Crystal record: Sn2SbCl (P-6m2)

This crystal was modelled from Cr2AsCl (P-6m2; itself made from MnTe by substitution) by replacing Cr by Sn, then replacing As by Sb.

How was it computed?
Structure relaxed by PBEsol in the program VASP. Relaxed separately: the machine-learned potential PET-OMAD-S.

Computing times, on virtual CPUs of a shared Intel Xeon server
Method | k-points | One run
PBEsol (VASP) | 11×11×5 | 54 s on 1 CPU
HSE03 (VASP) | 6×6×3 | 2.9 min on 2 CPUs
PET-OMAD-S | n/a | under 1 s on 1 CPU
One run is the wall time to compute the 4-atom cell from scratch, at fixed geometry with those k-points, plus any analysis of its bands, orbitals and charges, which differs between methods.

Where are the atoms?
The crystal is hexagonal (P-6m2). Its primitive cell in POSCAR format:
Sn2SbCl
1.0
4.2896 0 0
-2.1448 3.7149 0
0 0 7.3802
Cl Sn Sb
1 2 1
Direct
0.3333 0.6667 0.5
0.6667 0.3333 0.7579
0.6667 0.3333 0.2421
0 0 0

Sn has 3 Cl at 3.12 and 3 Sb at 3.05 Å.

What is known of its stability?
At 0 K, PBEsol finds no imaginary vibration at the zone centre, though PET-OMAD-S finds a vibration that is very soft or unstable.

What does the calculation predict?
Property | Method and value
Formation energy (eV/atom) | PBEsol gives −0.311, PET-OMAD-S gives −0.303
Volume per atom (Å³) | PBEsol gives 29.40, PET-OMAD-S gives 29.44
Bulk modulus (GPa) | PET-OMAD-S gives 39
Shear modulus (GPa) | PET-OMAD-S gives 10
Debye temperature from elasticity (K) | PET-OMAD-S gives 148
Highest TO phonon at Γ (cm⁻¹) | PBEsol gives 141, PET-OMAD-S gives 143

It has no band gap in PBEsol.